Relaxed structures: Cd3HgS3Se

In Cd3HgS3Se, one Hg atom in 4 was replaced by Al, Ga or Bi. All runs used one cell of 32 atoms, in which the atoms and the lattice relaxed.

Cd3HgS3Se (R3m), relaxed in r2SCAN (VASP):
{"group": "R3m", "cell": {"a": 4.216, "c": 41.259}, "sites": [["Cd", "3a", 0, 0, 0.2508], ["Cd", "3a", 0, 0, 0.5028], ["Cd", "3a", 0, 0, 0.9987], ["Hg", "3a", 0, 0, 0.7477], ["S", "3a", 0, 0, 0.0605], ["S", "3a", 0, 0, 0.3126], ["S", "3a", 0, 0, 0.5645], ["Se", "3a", 0, 0, 0.8124]]}

Cd3HgS3Se (R3m), relaxed in PBEsol (VASP):
{"group": "R3m", "cell": {"a": 4.181, "c": 40.913}, "sites": [["Cd", "3a", 0, 0, 0.0013], ["Cd", "3a", 0, 0, 0.4971], ["Cd", "3a", 0, 0, 0.7492], ["Hg", "3a", 0, 0, 0.2525], ["S", "3a", 0, 0, 0.4354], ["S", "3a", 0, 0, 0.6874], ["S", "3a", 0, 0, 0.9395], ["Se", "3a", 0, 0, 0.1877]]}

Al substituting for Hg in Cd3HgS3Se (R3m), 1 in 4, relaxed in r2SCAN (VASP):
{"group": "R3m", "cell": {"a": 8.419, "c": 41.111}, "sites": [["Al", "3a", 0, 0, 0.7463], ["Cd", "3a", 0, 0, 0.2518], ["Cd", "3a", 0, 0, 0.5041], ["Cd", "3a", 0, 0, 0.9973], ["Cd", "9b", 0.0023, 0.5011, 0.5018], ["Cd", "9b", 0.1673, 0.3345, 0.5838], ["Cd", "9b", 0.1692, 0.3385, 0.3332], ["Hg", "9b", 0.0066, 0.5033, 0.748], ["S", "3a", 0, 0, 0.0589], ["S", "3a", 0, 0, 0.315], ["S", "3a", 0, 0, 0.5654], ["S", "9b", 0.0002, 0.5001, 0.5638], ["S", "9b", 0.0008, 0.5004, 0.3124], ["S", "9b", 0.1836, 0.3672, 0.3959], ["Se", "3a", 0, 0, 0.8061], ["Se", "9b", 0.1681, 0.3361, 0.1461]]}

Al substituting for Hg in Cd3HgS3Se (R3m), 1 in 4, relaxed in PBEsol (VASP):
{"group": "R3m", "cell": {"a": 8.343, "c": 40.835}, "sites": [["Al", "3a", 0, 0, 0.2538], ["Cd", "3a", 0, 0, 0.0027], ["Cd", "3a", 0, 0, 0.4957], ["Cd", "3a", 0, 0, 0.7483], ["Cd", "9b", 0.0013, 0.5006, 0.7494], ["Cd", "9b", 0.0044, 0.5022, 0.0003], ["Cd", "9b", 0.1678, 0.3355, 0.8313], ["Hg", "9b", 0.17, 0.3399, 0.5853], ["S", "3a", 0, 0, 0.4346], ["S", "3a", 0, 0, 0.6853], ["S", "3a", 0, 0, 0.9411], ["S", "9b", 0.0291, 0.5145, 0.9375], ["S", "9b", 0.1668, 0.3335, 0.7695], ["S", "9b", 0.1671, 0.3342, 0.0209], ["Se", "3a", 0, 0, 0.1935], ["Se", "9b", 0.0027, 0.5014, 0.1874]]}

Ga substituting for Hg in Cd3HgS3Se (R3m), 1 in 4, relaxed in r2SCAN (VASP):
{"group": "R3m", "cell": {"a": 8.426, "c": 41.076}, "sites": [["Cd", "3a", 0, 0, 0.0022], ["Cd", "3a", 0, 0, 0.4962], ["Cd", "3a", 0, 0, 0.7485], ["Cd", "9b", 0.001, 0.5005, 0.7494], ["Cd", "9b", 0.0041, 0.502, 0.0004], ["Cd", "9b", 0.1676, 0.3351, 0.8315], ["Ga", "3a", 0, 0, 0.2536], ["Hg", "9b", 0.1686, 0.3372, 0.5857], ["S", "3a", 0, 0, 0.4347], ["S", "3a", 0, 0, 0.6854], ["S", "3a", 0, 0, 0.9405], ["S", "9b", 0.0279, 0.5139, 0.9375], ["S", "9b", 0.1668, 0.3336, 0.7694], ["S", "9b", 0.1669, 0.3339, 0.0208], ["Se", "3a", 0, 0, 0.193], ["Se", "9b", 0.0022, 0.5011, 0.1873]]}

Ga substituting for Hg in Cd3HgS3Se (R3m), 1 in 4, relaxed in PBEsol (VASP):
{"group": "R3m", "cell": {"a": 8.35, "c": 40.8}, "sites": [["Cd", "3a", 0, 0, 0.0022], ["Cd", "3a", 0, 0, 0.4961], ["Cd", "3a", 0, 0, 0.7485], ["Cd", "9b", 0.0011, 0.5005, 0.7494], ["Cd", "9b", 0.0035, 0.5017, 0.0005], ["Cd", "9b", 0.1675, 0.335, 0.8312], ["Ga", "3a", 0, 0, 0.2535], ["Hg", "9b", 0.1685, 0.337, 0.5857], ["S", "3a", 0, 0, 0.4347], ["S", "3a", 0, 0, 0.6856], ["S", "3a", 0, 0, 0.9405], ["S", "9b", 0.024, 0.512, 0.9377], ["S", "9b", 0.1668, 0.3335, 0.7693], ["S", "9b", 0.167, 0.3339, 0.0208], ["Se", "3a", 0, 0, 0.1925], ["Se", "9b", 0.0022, 0.5011, 0.1875]]}

Bi substituting for Hg in Cd3HgS3Se (R3m), 1 in 4, relaxed in r2SCAN (VASP):
{"group": "R3m", "cell": {"a": 8.478, "c": 41.834}, "sites": [["Bi", "3a", 0, 0, 0.7464], ["Cd", "3a", 0, 0, 0.251], ["Cd", "3a", 0, 0, 0.5036], ["Cd", "3a", 0, 0, 0.9975], ["Cd", "9b", 0.0006, 0.5003, 0.2505], ["Cd", "9b", 0.1668, 0.3335, 0.33], ["Cd", "9b", 0.1696, 0.3392, 0.8379], ["Hg", "9b", 0.0109, 0.5055, 0.7493], ["S", "3a", 0, 0, 0.0588], ["S", "3a", 0, 0, 0.3121], ["S", "3a", 0, 0, 0.5646], ["S", "9b", 0.0126, 0.5063, 0.0584], ["S", "9b", 0.1668, 0.3335, 0.6452], ["S", "9b", 0.1671, 0.3343, 0.8986], ["Se", "3a", 0, 0, 0.8167], ["Se", "9b", 0.1669, 0.3337, 0.1465]]}

Bi substituting for Hg in Cd3HgS3Se (R3m), 1 in 4, relaxed in PBEsol (VASP):
{"group": "R3m", "cell": {"a": 8.409, "c": 41.437}, "sites": [["Bi", "3a", 0, 0, 0.2536], ["Cd", "3a", 0, 0, 0.0024], ["Cd", "3a", 0, 0, 0.4961], ["Cd", "3a", 0, 0, 0.7492], ["Cd", "9b", 0.0002, 0.5001, 0.0033], ["Cd", "9b", 0.0064, 0.5032, 0.4955], ["Cd", "9b", 0.1669, 0.3339, 0.0828], ["Hg", "9b", 0.172, 0.3439, 0.5842], ["S", "3a", 0, 0, 0.4352], ["S", "3a", 0, 0, 0.688], ["S", "3a", 0, 0, 0.941], ["S", "9b", 0.0003, 0.5001, 0.688], ["S", "9b", 0.0006, 0.5003, 0.4348], ["S", "9b", 0.1744, 0.3489, 0.2748], ["Se", "3a", 0, 0, 0.1838], ["Se", "9b", 0.0009, 0.5005, 0.187]]}
